Relaxed structures: YSc4InN6

In YSc4InN6, one N atom in 18 (next to 3 Sc and 3 Y) was replaced by C or P. All runs used one cell of 36 atoms, in which the atoms and the lattice relaxed.

YSc4InN6 (P-3m1), relaxed in r2SCAN+D3(BJ):
{"group": "P-3m1", "cell": {"a": 3.243, "c": 15.787}, "sites": [["In", "1a", 0, 0, 0], ["N", "2c", 0, 0, 0.2458], ["N", "2d", "1/3", "2/3", 0.086], ["N", "2d", "1/3", "2/3", 0.5918], ["Sc", "2d", "1/3", "2/3", 0.3269], ["Sc", "2d", "1/3", "2/3", 0.8357], ["Y", "1b", 0, 0, 0.5]]}

YSc4InN6 (P-3m1), relaxed in HSE06:
{"group": "P-3m1", "cell": {"a": 3.246, "c": 15.809}, "sites": [["In", "1a", 0, 0, 0], ["N", "2c", 0, 0, 0.2459], ["N", "2d", "1/3", "2/3", 0.086], ["N", "2d", "1/3", "2/3", 0.5915], ["Sc", "2d", "1/3", "2/3", 0.327], ["Sc", "2d", "1/3", "2/3", 0.8357], ["Y", "1b", 0, 0, 0.5]]}

YSc4InN6 (P-3m1), relaxed in HISS:
{"group": "P-3m1", "cell": {"a": 3.237, "c": 15.774}, "sites": [["In", "1a", 0, 0, 0], ["N", "2c", 0, 0, 0.2456], ["N", "2d", "1/3", "2/3", 0.0852], ["N", "2d", "1/3", "2/3", 0.5917], ["Sc", "2d", "1/3", "2/3", 0.3268], ["Sc", "2d", "1/3", "2/3", 0.8361], ["Y", "1b", 0, 0, 0.5]]}

C substituting for N (next to 3 Sc and 3 Y) in YSc4InN6 (P-3m1), 1 in 18, relaxed in r2SCAN:
{"group": "P31m", "cell": {"a": 5.649, "c": 15.894}, "sites": [["C", "1a", 0, 0, 0.5917], ["In", "3c", 0, 0.6668, 0.0003], ["N", "1a", 0, 0, 0.0861], ["N", "2b", "1/3", "2/3", 0.086], ["N", "2b", "1/3", "2/3", 0.5924], ["N", "3c", 0, 0.3331, 0.9147], ["N", "3c", 0, 0.3334, 0.4064], ["N", "3c", 0, 0.6659, 0.756], ["N", "3c", 0, 0.6667, 0.245], ["Sc", "1a", 0, 0, 0.3267], ["Sc", "1a", 0, 0, 0.8355], ["Sc", "2b", "1/3", "2/3", 0.3262], ["Sc", "2b", "1/3", "2/3", 0.8364], ["Sc", "3c", 0, 0.3333, 0.1642], ["Sc", "3c", 0, 0.3373, 0.6737], ["Y", "3c", 0, 0.6632, 0.4992]]}

C substituting for N (next to 3 Sc and 3 Y) in YSc4InN6 (P-3m1), 1 in 18, relaxed in PBEsol:
{"group": "P31m", "cell": {"a": 5.615, "c": 15.781}, "sites": [["C", "1a", 0, 0, 0.5917], ["In", "3c", 0, 0.6668, 0.0003], ["N", "1a", 0, 0, 0.0868], ["N", "2b", "1/3", "2/3", 0.0867], ["N", "2b", "1/3", "2/3", 0.5924], ["N", "3c", 0, 0.3331, 0.9139], ["N", "3c", 0, 0.3335, 0.4064], ["N", "3c", 0, 0.6659, 0.7556], ["N", "3c", 0, 0.6668, 0.2452], ["Sc", "1a", 0, 0, 0.3268], ["Sc", "1a", 0, 0, 0.8352], ["Sc", "2b", "1/3", "2/3", 0.3264], ["Sc", "2b", "1/3", "2/3", 0.8361], ["Sc", "3c", 0, 0.3333, 0.1645], ["Sc", "3c", 0, 0.3376, 0.6736], ["Y", "3c", 0, 0.663, 0.4992]]}

C substituting for N (next to 3 Sc and 3 Y) in YSc4InN6 (P-3m1), 1 in 18, relaxed in r2SCAN+D3(BJ):
{"group": "P31m", "cell": {"a": 5.628, "c": 15.833}, "sites": [["C", "1a", 0, 0, 0.5918], ["In", "3c", 0, 0.6668, 0.0003], ["N", "1a", 0, 0, 0.086], ["N", "2b", "1/3", "2/3", 0.0859], ["N", "2b", "1/3", "2/3", 0.5925], ["N", "3c", 0, 0.3331, 0.9147], ["N", "3c", 0, 0.3334, 0.4063], ["N", "3c", 0, 0.6659, 0.756], ["N", "3c", 0, 0.6667, 0.2449], ["Sc", "1a", 0, 0, 0.3266], ["Sc", "1a", 0, 0, 0.8356], ["Sc", "2b", "1/3", "2/3", 0.3262], ["Sc", "2b", "1/3", "2/3", 0.8364], ["Sc", "3c", 0, 0.3333, 0.1642], ["Sc", "3c", 0, 0.3373, 0.6738], ["Y", "3c", 0, 0.6632, 0.4992]]}

C substituting for N (next to 3 Sc and 3 Y) in YSc4InN6 (P-3m1), 1 in 18, relaxed in HSE06:
{"group": "P31m", "cell": {"a": 5.63, "c": 15.873}, "sites": [["C", "1a", 0, 0, 0.5912], ["In", "3c", 0, 0.6668, 0.0004], ["N", "1a", 0, 0, 0.0859], ["N", "2b", "1/3", "2/3", 0.0859], ["N", "2b", "1/3", "2/3", 0.5922], ["N", "3c", 0, 0.3331, 0.9149], ["N", "3c", 0, 0.3336, 0.4065], ["N", "3c", 0, 0.6656, 0.756], ["N", "3c", 0, 0.6668, 0.2449], ["Sc", "1a", 0, 0, 0.3264], ["Sc", "1a", 0, 0, 0.8361], ["Sc", "2b", "1/3", "2/3", 0.326], ["Sc", "2b", "1/3", "2/3", 0.8368], ["Sc", "3c", 0, 0.3332, 0.164], ["Sc", "3c", 0, 0.3376, 0.6741], ["Y", "3c", 0, 0.6632, 0.4988]]}

P substituting for N (next to 3 Sc and 3 Y) in YSc4InN6 (P-3m1), 1 in 18, relaxed in r2SCAN:
{"group": "P31m", "cell": {"a": 5.7, "c": 16.009}, "sites": [["In", "3c", 0, 0.6675, 0.0006], ["N", "1a", 0, 0, 0.0867], ["N", "2b", "1/3", "2/3", 0.0865], ["N", "2b", "1/3", "2/3", 0.5929], ["N", "3c", 0, 0.3311, 0.4039], ["N", "3c", 0, 0.3329, 0.9171], ["N", "3c", 0, 0.6652, 0.7601], ["N", "3c", 0, 0.6658, 0.2439], ["P", "1a", 0, 0, 0.5943], ["Sc", "1a", 0, 0, 0.3242], ["Sc", "1a", 0, 0, 0.8354], ["Sc", "2b", "1/3", "2/3", 0.3218], ["Sc", "2b", "1/3", "2/3", 0.8403], ["Sc", "3c", 0, 0.3331, 0.1624], ["Sc", "3c", 0, 0.3634, 0.6778], ["Y", "3c", 0, 0.6502, 0.4931]]}

P substituting for N (next to 3 Sc and 3 Y) in YSc4InN6 (P-3m1), 1 in 18, relaxed in PBEsol:
{"group": "P31m", "cell": {"a": 5.664, "c": 15.893}, "sites": [["In", "3c", 0, 0.6674, 0.0007], ["N", "1a", 0, 0, 0.0874], ["N", "2b", "1/3", "2/3", 0.0871], ["N", "2b", "1/3", "2/3", 0.5929], ["N", "3c", 0, 0.3309, 0.4038], ["N", "3c", 0, 0.3328, 0.9163], ["N", "3c", 0, 0.6659, 0.7598], ["N", "3c", 0, 0.666, 0.244], ["P", "1a", 0, 0, 0.5944], ["Sc", "1a", 0, 0, 0.3242], ["Sc", "1a", 0, 0, 0.8354], ["Sc", "2b", "1/3", "2/3", 0.3221], ["Sc", "2b", "1/3", "2/3", 0.84], ["Sc", "3c", 0, 0.3331, 0.1627], ["Sc", "3c", 0, 0.3632, 0.6778], ["Y", "3c", 0, 0.6502, 0.4931]]}

P substituting for N (next to 3 Sc and 3 Y) in YSc4InN6 (P-3m1), 1 in 18, relaxed in r2SCAN+D3(BJ):
{"group": "P31m", "cell": {"a": 5.677, "c": 15.946}, "sites": [["In", "3c", 0, 0.6675, 0.0007], ["N", "1a", 0, 0, 0.0867], ["N", "2b", "1/3", "2/3", 0.0864], ["N", "2b", "1/3", "2/3", 0.5929], ["N", "3c", 0, 0.331, 0.4037], ["N", "3c", 0, 0.3329, 0.917], ["N", "3c", 0, 0.6656, 0.7601], ["N", "3c", 0, 0.6659, 0.2438], ["P", "1a", 0, 0, 0.5943], ["Sc", "1a", 0, 0, 0.3242], ["Sc", "1a", 0, 0, 0.8356], ["Sc", "2b", "1/3", "2/3", 0.3218], ["Sc", "2b", "1/3", "2/3", 0.8404], ["Sc", "3c", 0, 0.3331, 0.1624], ["Sc", "3c", 0, 0.363, 0.678], ["Y", "3c", 0, 0.6499, 0.4932]]}

P substituting for N (next to 3 Sc and 3 Y) in YSc4InN6 (P-3m1), 1 in 18, relaxed in HSE06:
{"group": "P31m", "cell": {"a": 5.684, "c": 15.97}, "sites": [["In", "3c", 0, 0.6676, 0.0006], ["N", "1a", 0, 0, 0.0866], ["N", "2b", "1/3", "2/3", 0.0863], ["N", "2b", "1/3", "2/3", 0.5927], ["N", "3c", 0, 0.3314, 0.404], ["N", "3c", 0, 0.3329, 0.917], ["N", "3c", 0, 0.6651, 0.7599], ["N", "3c", 0, 0.6658, 0.2439], ["P", "1a", 0, 0, 0.5941], ["Sc", "1a", 0, 0, 0.3245], ["Sc", "1a", 0, 0, 0.8354], ["Sc", "2b", "1/3", "2/3", 0.3219], ["Sc", "2b", "1/3", "2/3", 0.8404], ["Sc", "3c", 0, 0.3331, 0.1624], ["Sc", "3c", 0, 0.3637, 0.6778], ["Y", "3c", 0, 0.65, 0.4932]]}

P substituting for N (next to 3 Sc and 3 Y) in YSc4InN6 (P-3m1), 1 in 18, relaxed in HISS:
{"group": "P31m", "cell": {"a": 5.668, "c": 15.935}, "sites": [["In", "3c", 0, 0.6676, 0.0007], ["N", "1a", 0, 0, 0.0858], ["N", "2b", "1/3", "2/3", 0.0855], ["N", "2b", "1/3", "2/3", 0.5927], ["N", "3c", 0, 0.3316, 0.4038], ["N", "3c", 0, 0.333, 0.9177], ["N", "3c", 0, 0.665, 0.7601], ["N", "3c", 0, 0.6659, 0.2435], ["P", "1a", 0, 0, 0.5941], ["Sc", "1a", 0, 0, 0.3244], ["Sc", "1a", 0, 0, 0.8359], ["Sc", "2b", "1/3", "2/3", 0.3218], ["Sc", "2b", "1/3", "2/3", 0.8409], ["Sc", "3c", 0, 0.3331, 0.1621], ["Sc", "3c", 0, 0.3634, 0.6781], ["Y", "3c", 0, 0.6496, 0.4934]]}
